Orthorhombic RbKMnAs2 from first principles

The starting structure is that of K2PdAs2 (Cmcm), with Pd replaced by Mn, and the K on one of its sites replaced by Rb.

Method
VASP relaxed the atoms and the lattice in PBE, with PBE PAW potentials (K_sv, Mn_pv, As, Rb_sv), a 520 eV cutoff, Gaussian smearing of 0.1 eV and 5×4×2 k-points along the computed cell's own vectors. The spins are collinear and spin–orbit coupling is left out, so no moment has an orbital part. An atom's moment is the part within a sphere round it, so the atoms' moments needn't add up to the cell's. In a test, such moments on V to Ni lay typically 0.2 to 0.4 μB from measured ordered moments. In a test, a search of spin orders like the one below ended with antiparallel spins for three in four known antiferromagnets, and with parallel ones for seven in eight ferromagnets.

Computing times, on virtual CPUs of a shared Intel Xeon server
Method | k-points | Work | Runs | Total CPU time
PBE (VASP) | 5×4×2 | 1 cell of 20 atoms, relaxed | 9 | 6.9 h
A total includes any relaxation, mostly from another method's geometry, and further runs for band edges, spin states, other properties or references, whose cells and meshes can differ.

The PBE formation energy is against the pure elements, each relaxed by the same method, and has no fitted corrections. In a test on known compounds, such values lay typically 0.05 eV per atom from measured enthalpies, and over 0.18 in one case of ten. It doesn't show whether the crystal is stable against other compounds.

Structure
The crystal is orthorhombic (Cmcm). Its 20-atom cell in JSON:
{"lattice_angstrom": [[0.0, 0.0, -5.5974], [-6.7756, 0.0, 0.0], [0.0, 16.1786, 0.0]], "species": ["K", "K", "K", "K", "Mn", "Mn", "Mn", "Mn", "As", "As", "As", "As", "As", "As", "As", "As", "Rb", "Rb", "Rb", "Rb"], "fractional": [[0.25, 0.5, 0.9258], [0.75, 0.5, 0.0742], [0.25, 0.0, 0.4258], [0.75, 0.0, 0.5742], [0.0, 0.0, 0.0], [0.5, 0.0, 0.0], [0.0, 0.5, 0.5], [0.5, 0.5, 0.5], [0.75, 0.1926, 0.9011], [0.25, 0.8074, 0.0989], [0.25, 0.1926, 0.0989], [0.75, 0.8074, 0.9011], [0.75, 0.6926, 0.4011], [0.25, 0.3074, 0.5989], [0.25, 0.6926, 0.5989], [0.75, 0.3074, 0.4011], [0.25, 0.5, 0.2814], [0.75, 0.5, 0.7186], [0.25, 0.0, 0.7814], [0.75, 0.0, 0.2186]]}

Spin moments in μB, in the same order of atoms:
PBE: 0.00 0.00 0.00 0.00 3.22 3.22 −3.22 −3.22 −0.04 −0.04 −0.04 −0.04 0.04 0.04 0.04 0.04 0.00 0.00 0.00 0.00

Results
Net spin moment of the 20-atom cell: PBE gives 0.00 μB
Formation energy: PBE gives −0.319 eV/atom
Volume: PBE gives 30.68 Å³ per atom

In PBE the state given has antiparallel spins that cancel, and no gap or one of under 0.1 eV. Its spins started with sizes of 4 μB on Mn. The cell was doubled to hold this order. The crystal was first relaxed from a start with parallel spins, and two other patterns of signs were then tried at that geometry. The lower lay 1 meV per atom of Mn below the first state, so it was relaxed in its turn and is the one given. The first had parallel spins, with a net moment of 13.48 μB for this cell. So small a difference leaves the true order open. The relaxation kept the symmetry of the atoms and their starting spins. Any distortions of under 0.02 Å were then averaged out.